Relaxed structures: Sc4CoPd2Zn

In Sc4CoPd2Zn, every Co atom was replaced by Mn, Fe or Ru. Each began in the structure of Sc4CoPd2Zn, and the atoms and the lattice relaxed within its symmetry.

Sc4CoPd2Zn (R-3m), relaxed in r2SCAN (our DFT code):
{"group": "R-3m", "cell": {"a": 4.604, "c": 22.648}, "sites": [["Co", "3a", 0, 0, 0], ["Pd", "6c", 0, 0, 0.2498], ["Sc", "6c", 0, 0, 0.1197], ["Sc", "6c", 0, 0, 0.3709], ["Zn", "3b", 0, 0, 0.5]]}

Sc4CoPd2Zn (R-3m), relaxed in PBEsol (our DFT code):
{"group": "R-3m", "cell": {"a": 4.57, "c": 22.406}, "sites": [["Co", "3a", 0, 0, 0], ["Pd", "6c", 0, 0, 0.249], ["Sc", "6c", 0, 0, 0.1196], ["Sc", "6c", 0, 0, 0.3707], ["Zn", "3b", 0, 0, 0.5]]}

Sc4CoPd2Zn (R-3m), relaxed in optPBE-vdW (VASP):
{"group": "R-3m", "cell": {"a": 4.641, "c": 22.745}, "sites": [["Co", "3a", 0, 0, 0], ["Pd", "6c", 0, 0, 0.2485], ["Sc", "6c", 0, 0, 0.1193], ["Sc", "6c", 0, 0, 0.3704], ["Zn", "3b", 0, 0, 0.5]]}

Sc4CoPd2Zn (R-3m), relaxed in r2SCAN+rVV10 (our DFT code):
{"group": "R-3m", "cell": {"a": 4.587, "c": 22.564}, "sites": [["Co", "3a", 0, 0, 0], ["Pd", "6c", 0, 0, 0.2498], ["Sc", "6c", 0, 0, 0.1199], ["Sc", "6c", 0, 0, 0.371], ["Zn", "3b", 0, 0, 0.5]]}

Sc4CoPd2Zn (R-3m), relaxed in HSE06 (our DFT code):
{"group": "R-3m", "cell": {"a": 4.604, "c": 22.861}, "sites": [["Co", "3a", 0, 0, 0], ["Pd", "6c", 0, 0, 0.2518], ["Sc", "6c", 0, 0, 0.1192], ["Sc", "6c", 0, 0, 0.371], ["Zn", "3b", 0, 0, 0.5]]}

Sc4CoPd2Zn (R-3m), relaxed in LDA (SIESTA):
{"group": "R-3m", "cell": {"a": 4.516, "c": 22.071}, "sites": [["Co", "3a", 0, 0, 0], ["Pd", "6c", 0, 0, 0.2477], ["Sc", "6c", 0, 0, 0.1194], ["Sc", "6c", 0, 0, 0.3704], ["Zn", "3b", 0, 0, 0.5]]}

Sc4MnPd2Zn (R-3m), relaxed in PBEsol (our DFT code):
{"group": "R-3m", "cell": {"a": 4.573, "c": 22.381}, "sites": [["Mn", "3a", 0, 0, 0], ["Pd", "6c", 0, 0, 0.2493], ["Sc", "6c", 0, 0, 0.1188], ["Sc", "6c", 0, 0, 0.3705], ["Zn", "3b", 0, 0, 0.5]]}

Sc4MnPd2Zn (R-3m), relaxed in r2SCAN+rVV10 (our DFT code):
{"group": "R-3m", "cell": {"a": 4.597, "c": 22.528}, "sites": [["Mn", "3a", 0, 0, 0], ["Pd", "6c", 0, 0, 0.2493], ["Sc", "6c", 0, 0, 0.1195], ["Sc", "6c", 0, 0, 0.3708], ["Zn", "3b", 0, 0, 0.5]]}

Sc4FePd2Zn (R-3m), relaxed in PBEsol (our DFT code):
{"group": "R-3m", "cell": {"a": 4.562, "c": 22.413}, "sites": [["Fe", "3a", 0, 0, 0], ["Pd", "6c", 0, 0, 0.2496], ["Sc", "6c", 0, 0, 0.1188], ["Sc", "6c", 0, 0, 0.3704], ["Zn", "3b", 0, 0, 0.5]]}

Sc4FePd2Zn (R-3m), relaxed in r2SCAN+rVV10 (our DFT code):
{"group": "R-3m", "cell": {"a": 4.581, "c": 22.569}, "sites": [["Fe", "3a", 0, 0, 0], ["Pd", "6c", 0, 0, 0.2501], ["Sc", "6c", 0, 0, 0.1192], ["Sc", "6c", 0, 0, 0.3707], ["Zn", "3b", 0, 0, 0.5]]}

Sc4RuPd2Zn (R-3m), relaxed in PBEsol (our DFT code):
{"group": "R-3m", "cell": {"a": 4.586, "c": 22.608}, "sites": [["Pd", "6c", 0, 0, 0.2501], ["Ru", "3a", 0, 0, 0], ["Sc", "6c", 0, 0, 0.1207], ["Sc", "6c", 0, 0, 0.3718], ["Zn", "3b", 0, 0, 0.5]]}

Sc4RuPd2Zn (R-3m), relaxed in optPBE-vdW (VASP):
{"group": "R-3m", "cell": {"a": 4.658, "c": 22.951}, "sites": [["Pd", "6c", 0, 0, 0.2494], ["Ru", "3a", 0, 0, 0], ["Sc", "6c", 0, 0, 0.1204], ["Sc", "6c", 0, 0, 0.3714], ["Zn", "3b", 0, 0, 0.5]]}

Sc4RuPd2Zn (R-3m), relaxed in r2SCAN+rVV10 (our DFT code):
{"group": "R-3m", "cell": {"a": 4.606, "c": 22.731}, "sites": [["Pd", "6c", 0, 0, 0.2501], ["Ru", "3a", 0, 0, 0], ["Sc", "6c", 0, 0, 0.1209], ["Sc", "6c", 0, 0, 0.3719], ["Zn", "3b", 0, 0, 0.5]]}

Sc4RuPd2Zn (R-3m), relaxed in HSE06 (our DFT code):
{"group": "R-3m", "cell": {"a": 4.628, "c": 22.935}, "sites": [["Pd", "6c", 0, 0, 0.2508], ["Ru", "3a", 0, 0, 0], ["Sc", "6c", 0, 0, 0.1197], ["Sc", "6c", 0, 0, 0.3712], ["Zn", "3b", 0, 0, 0.5]]}

Sc4RuPd2Zn (R-3m), relaxed in LDA (SIESTA):
{"group": "R-3m", "cell": {"a": 4.537, "c": 22.301}, "sites": [["Pd", "6c", 0, 0, 0.2491], ["Ru", "3a", 0, 0, 0], ["Sc", "6c", 0, 0, 0.121], ["Sc", "6c", 0, 0, 0.3718], ["Zn", "3b", 0, 0, 0.5]]}
